Relaxed structures: WTi3Si4

In WTi3Si4, every W atom was replaced by Nb, Mo or Ta. Each began in the structure of WTi3Si4, and the atoms and the lattice relaxed within its symmetry.

WTi3Si4 (Pmm2), relaxed in PBEsol:
{"group": "Pmm2", "cell": {"a": 2.954, "b": 8.132, "c": 4.826}, "sites": [["Si", "2g", 0, 0.2453, 0.6286], ["Si", "2h", 0.5, 0.2498, 0.1283], ["Ti", "1a", 0, 0, 0.9744], ["Ti", "1b", 0, 0.5, 0.9719], ["Ti", "1d", 0.5, 0.5, 0.4745], ["W", "1c", 0.5, 0, 0.4714]]}

NbTi3Si4 (Pmm2), relaxed in PBEsol:
{"group": "Pmm2", "cell": {"a": 2.871, "b": 8.353, "c": 4.952}, "sites": [["Nb", "1c", 0.5, 0, 0.4667], ["Si", "2g", 0, 0.252, 0.6384], ["Si", "2h", 0.5, 0.2519, 0.1288], ["Ti", "1a", 0, 0, 0.9692], ["Ti", "1b", 0, 0.5, 0.9687], ["Ti", "1d", 0.5, 0.5, 0.467]]}

MoTi3Si4 (Pmm2), relaxed in PBEsol:
{"group": "Pmm2", "cell": {"a": 2.975, "b": 8.122, "c": 4.796}, "sites": [["Mo", "1c", 0.5, 0, 0.4746], ["Si", "2g", 0, 0.2437, 0.6246], ["Si", "2h", 0.5, 0.2494, 0.1273], ["Ti", "1a", 0, 0, 0.9775], ["Ti", "1b", 0, 0.5, 0.9728], ["Ti", "1d", 0.5, 0.5, 0.4773]]}

TaTi3Si4 (Pmm2), relaxed in PBEsol:
{"group": "Pmm2", "cell": {"a": 2.87, "b": 8.333, "c": 4.956}, "sites": [["Si", "2g", 0, 0.2521, 0.6386], ["Si", "2h", 0.5, 0.2521, 0.129], ["Ta", "1c", 0.5, 0, 0.4661], ["Ti", "1a", 0, 0, 0.9692], ["Ti", "1b", 0, 0.5, 0.9686], ["Ti", "1d", 0.5, 0.5, 0.4669]]}
